Crystal record: PbCdSTe (I-4m2)

The starting structure is that of PbTe (Fm-3m), with 1/2 of the Te replaced by S and 1/2 of the Pb replaced by Cd in one ordered arrangement.

How was it computed?
We optimised the atoms and lattice with plane-wave r2SCAN in our DFT code, keeping the symmetry. For comparison we relaxed it with PBEsol (our DFT code), the machine-learned potential SevenNet-l3i5 and the hybrid HSE06 (our DFT code).

Computing times, on virtual CPUs of a shared AMD EPYC server
Method | k-points | One run
r2SCAN (our DFT code) | 9×9×9 | 3.2 min on 1 CPU
r2SCAN (VASP) | 9×9×9 | not given
PBEsol (our DFT code) | 9×9×9 | 1.9 min on 1 CPU
v2-sregTM (VASP) | 9×9×9 | not given
r2SCAN+rVV10 (our DFT code) | 9×9×9 | 2.1 min on 1 CPU
HSE06 (our DFT code) | 9×9×9 | 2.1 min on 16 CPUs
SevenNet-l3i5 | n/a | under 1 s on 1 CPU
One run is the wall time to compute the 8-atom cell from scratch, at fixed geometry with those k-points, plus any analysis of its bands, orbitals and charges, which differs between methods.

A machine-learned potential finds that this structure, once disturbed, distorts and gains at least 66 meV per atom. The formation energy's elemental references include the S8 molecule. HSE06 tends to make a metal's bands too wide and its moments too large, so a GGA is often nearer to measurement. The density of states is a broadened average over interpolated bands, and can be 20% or more from the value at the Fermi level itself.

What does the calculation predict?
Property | r2SCAN | PBEsol | SevenNet-l3i5 | HSE06
Formation energy (eV/atom) | −0.474 | −0.330 | −0.370 | −0.410
Volume per atom (Å³) | 27.81 | 26.72 | 28.17 | 27.74
Density of states at E_F (states/eV per atom) | 0.05 | 0.11 | n/a | n/a

It has no band gap in r2SCAN.

What is known of its stability?
At 0 K, SevenNet-l3i5 finds it unstable, with imaginary vibration at the zone centre (down to 92i cm⁻¹).

Where are the atoms?
The crystal is tetragonal (I-4m2). Its primitive cell in POSCAR format:
PbCdSTe
1.0
-3.0665 3.0665 5.9144
3.0665 -3.0665 5.9144
3.0665 3.0665 -5.9144
S Cd Te Pb
2 2 2 2
Direct
0.9885 0.4885 0.5
0.5115 0.0115 0.5
0.75 0.25 0.5
0.5 0.5 0
0.2645 0.2645 0
0.7355 0.7355 0
0 0 0
0.25 0.75 0.5